Relaxed structures: Mg4HfSnO8

In Mg4HfSnO8, every Hf atom was replaced by Ti, Ge or Zr. Each began in the structure of Mg4HfSnO8, and the atoms and the lattice relaxed within its symmetry.

Mg4HfSnO8 (P2/m), relaxed in PBEsol (VASP):
{"group": "P2/m", "cell": {"a": 5.156, "b": 3.079, "c": 9.86, "beta": 90.46}, "sites": [["Hf", "1g", 0.5, 0, 0.5], ["Mg", "2n", 0.0184, 0.5, 0.7131], ["Mg", "2n", 0.4822, 0.5, 0.2112], ["O", "2m", 0.2214, 0, 0.1764], ["O", "2m", 0.2796, 0, 0.6763], ["O", "2n", 0.2101, 0.5, 0.9117], ["O", "2n", 0.2897, 0.5, 0.4127], ["Sn", "1a", 0, 0, 0]]}

Mg4TiSnO8 (P2/m), relaxed in r2SCAN (VASP):
{"group": "P2/m", "cell": {"a": 5.112, "b": 3.004, "c": 9.688, "beta": 90.21}, "sites": [["Mg", "2n", 0.0195, 0.5, 0.2946], ["Mg", "2n", 0.4801, 0.5, 0.7816], ["O", "2m", 0.2146, 0, 0.8183], ["O", "2m", 0.2883, 0, 0.3301], ["O", "2n", 0.216, 0.5, 0.0895], ["O", "2n", 0.2952, 0.5, 0.5793], ["Sn", "1a", 0, 0, 0], ["Ti", "1g", 0.5, 0, 0.5]]}

Mg4GeSnO8 (P2/m), relaxed in r2SCAN (VASP):
{"group": "P2/m", "cell": {"a": 5.099, "b": 2.986, "c": 9.544, "beta": 91.03}, "sites": [["Ge", "1g", 0.5, 0, 0.5], ["Mg", "2n", 0.0256, 0.5, 0.3025], ["Mg", "2n", 0.473, 0.5, 0.7799], ["O", "2m", 0.2053, 0, 0.814], ["O", "2m", 0.2994, 0, 0.3336], ["O", "2n", 0.2218, 0.5, 0.0892], ["O", "2n", 0.2956, 0.5, 0.574], ["Sn", "1a", 0, 0, 0]]}

Mg4GeSnO8 (P2/m), held on the lattice of Mg4HfSnO8, relaxed in PBEsol (VASP):
{"group": "P2/m", "cell": {"a": 5.156, "b": 3.079, "c": 9.86, "beta": 90.46}, "sites": [["Ge", "1g", 0.5, 0, 0.5], ["Mg", "2n", 0.0204, 0.5, 0.7003], ["Mg", "2n", 0.4786, 0.5, 0.2204], ["O", "2m", 0.2149, 0, 0.1819], ["O", "2m", 0.2915, 0, 0.6613], ["O", "2n", 0.2101, 0.5, 0.907], ["O", "2n", 0.3048, 0.5, 0.4204], ["Sn", "1a", 0, 0, 0]]}

Mg4GeSnO8 (P2/m), held on the lattice of Mg4HfSnO8, relaxed in r2SCAN (VASP):
{"group": "P2/m", "cell": {"a": 5.133, "b": 3.076, "c": 9.875, "beta": 90.4}, "sites": [["Ge", "1g", 0.5, 0, 0.5], ["Mg", "2n", 0.0188, 0.5, 0.7007], ["Mg", "2n", 0.4802, 0.5, 0.2211], ["O", "2m", 0.2173, 0, 0.1809], ["O", "2m", 0.2892, 0, 0.6602], ["O", "2n", 0.2088, 0.5, 0.9064], ["O", "2n", 0.3059, 0.5, 0.42], ["Sn", "1a", 0, 0, 0]]}
